Relaxed structures: Sr2ZnGeN

One point defect at a time was put into Sr2ZnGeN: Zn vacancy; Ge vacancy; Sr vacancy (3-fold site). The perfect cell has 30 atoms. Its lattice was held, and the atoms relaxed.

Sr2ZnGeN (P-1), relaxed in r2SCAN:
{"group": "P-1", "cell": {"a": 3.804, "b": 7.164, "c": 9.031, "alpha": 109.13, "beta": 90.0, "gamma": 90.0}, "sites": [["Ge", "2i", 0.25, 0.6945, 0.3024], ["N", "2i", 0.2502, 0.8238, 0.8304], ["Sr", "2i", 0.2503, 0.1973, 0.9687], ["Sr", "2i", 0.2503, 0.1849, 0.3726], ["Zn", "2i", 0.2495, 0.543, 0.7544]]}

Sr2ZnGeN (P-1), relaxed in PBEsol:
{"group": "P-1", "cell": {"a": 3.758, "b": 7.118, "c": 8.943, "alpha": 109.1, "beta": 90.0, "gamma": 90.0}, "sites": [["Ge", "2i", 0.2501, 0.6969, 0.3034], ["N", "2i", 0.2502, 0.8256, 0.8307], ["Sr", "2i", 0.2503, 0.1974, 0.9686], ["Sr", "2i", 0.2505, 0.1842, 0.3727], ["Zn", "2i", 0.2494, 0.5433, 0.7537]]}

A neutral Zn vacancy in Sr2ZnGeN (P-1), 30-atom cell, relaxed in r2SCAN:
29
Lattice="7.1642 -3.8041 0.0019 -4.2021 0 -8.533 7.1642 7.6082 0.0019" pbc="T T T"
Sr 1.357 -2.833 -8.275
Sr 1.421 1.079 -8.208
Sr 1.416 4.822 -8.244
N 3.669 -2.778 -7.165
N 3.692 0.989 -7.091
N 3.697 4.822 -7.107
Zn -1.681 1.01 -6.533
Zn 5.51 4.829 -6.452
Zn 5.507 1.009 -6.435
Ge -0.169 -0.848 -5.955
Ge 7.003 2.924 -5.963
Ge -0.173 2.881 -5.945
Sr 3.16 -0.934 -5.427
Sr 3.189 2.967 -5.404
Sr 10.332 2.9 -5.345
Sr -0.621 1.003 -3.236
Sr 6.955 1.032 -3.231
Sr 6.968 4.839 -3.214
Ge 10.154 0.866 -2.596
Ge 10.361 4.886 -2.576
Zn 11.664 2.766 -2.11
Zn 4.629 3.058 -2.092
Ge 4.415 -0.695 -1.978
N 6.21 -0.888 -1.494
N 6.395 2.858 -1.464
N 6.349 6.702 -1.481
Sr 8.588 -0.842 -0.263
Sr 8.677 2.904 -0.288
Sr 8.593 6.684 -0.264

A neutral Zn vacancy in Sr2ZnGeN (P-1), 30-atom cell, relaxed in PBEsol:
29
Lattice="7.1179 -3.758 0.0078 -4.1821 0 -8.4553 7.1179 7.5161 0.0078" pbc="T T T"
Sr 1.338 -2.79 -8.195
Sr 1.398 4.758 -8.168
Sr 1.412 1.064 -8.123
N 3.627 -2.743 -7.095
N 3.658 0.975 -7.026
N 3.654 4.763 -7.04
Zn -1.682 1.001 -6.471
Zn 5.469 0.99 -6.376
Zn 5.462 4.773 -6.385
Ge -0.16 -0.836 -5.89
Ge -0.157 2.845 -5.877
Ge 6.966 2.891 -5.896
Sr 3.135 -0.918 -5.363
Sr 3.168 2.923 -5.342
Sr 10.256 2.868 -5.285
Sr -0.61 0.996 -3.202
Sr 6.91 1.021 -3.194
Sr 6.906 4.772 -3.175
Ge 10.08 0.862 -2.571
Ge 10.279 4.824 -2.548
Zn 11.592 2.736 -2.076
Zn 4.581 2.976 -2.073
Ge 4.385 -0.657 -1.967
N 6.184 -0.873 -1.47
N 6.317 6.625 -1.458
N 6.356 2.822 -1.44
Sr 8.531 -0.838 -0.267
Sr 8.62 2.87 -0.282
Sr 8.535 6.607 -0.261

A neutral Ge vacancy in Sr2ZnGeN (P-1), 30-atom cell, relaxed in r2SCAN:
29
Lattice="7.1642 -3.8041 0.0019 -4.2021 0 -8.533 7.1642 7.6082 0.0019" pbc="T T T"
Sr 1.42 -2.858 -8.254
Sr 1.473 0.89 -8.308
Sr 1.496 4.815 -8.296
N 3.732 -2.795 -7.084
N 3.742 0.904 -7.075
N 3.735 4.748 -7.067
Zn -1.703 0.716 -6.46
Zn 5.507 1.135 -6.497
Zn 5.578 4.794 -6.453
Ge -0.062 -0.871 -5.94
Ge 7.08 2.781 -5.93
Sr 3.126 -0.948 -5.341
Sr 10.308 2.823 -5.311
Sr 3.345 2.89 -5.293
Sr 6.92 4.754 -3.212
Sr -0.257 0.884 -3.124
Sr 6.919 1.018 -3.126
Ge 10.23 0.92 -2.567
Ge 3.084 0.982 -2.586
Ge 10.245 4.756 -2.596
Zn 4.585 -0.96 -2.125
Zn 11.737 2.843 -2.088
Zn 4.586 2.87 -2.031
N 6.395 -0.94 -1.476
N 6.391 2.848 -1.393
N 6.391 6.65 -1.439
Sr 8.639 -0.966 -0.306
Sr 8.681 2.889 -0.301
Sr 8.68 6.637 -0.316

A neutral Ge vacancy in Sr2ZnGeN (P-1), 30-atom cell, relaxed in PBEsol:
29
Lattice="7.1179 -3.758 0.0078 -4.1821 0 -8.4553 7.1179 7.5161 0.0078" pbc="T T T"
Sr 1.41 -2.823 -8.17
Sr 1.454 0.888 -8.217
Sr 1.472 4.748 -8.211
N 3.701 -2.762 -7.016
N 3.7 0.898 -7.004
N 3.69 4.69 -7.002
Zn -1.679 0.727 -6.394
Zn 5.47 1.111 -6.417
Zn 5.524 4.728 -6.384
Ge -0.052 -0.88 -5.873
Ge 7.045 2.765 -5.863
Sr 3.112 -0.939 -5.288
Sr 10.246 2.796 -5.256
Sr 3.287 2.85 -5.248
Sr 6.878 4.695 -3.175
Sr -0.258 0.882 -3.102
Sr 6.876 0.995 -3.103
Ge 3.042 0.968 -2.568
Ge 10.162 4.698 -2.57
Ge 10.145 0.911 -2.543
Zn 4.555 -0.945 -2.092
Zn 11.666 2.807 -2.059
Zn 4.562 2.832 -2.024
N 6.361 -0.926 -1.447
N 6.361 2.81 -1.38
N 6.359 6.569 -1.416
Sr 8.586 -0.951 -0.292
Sr 8.624 2.848 -0.292
Sr 8.623 6.559 -0.301
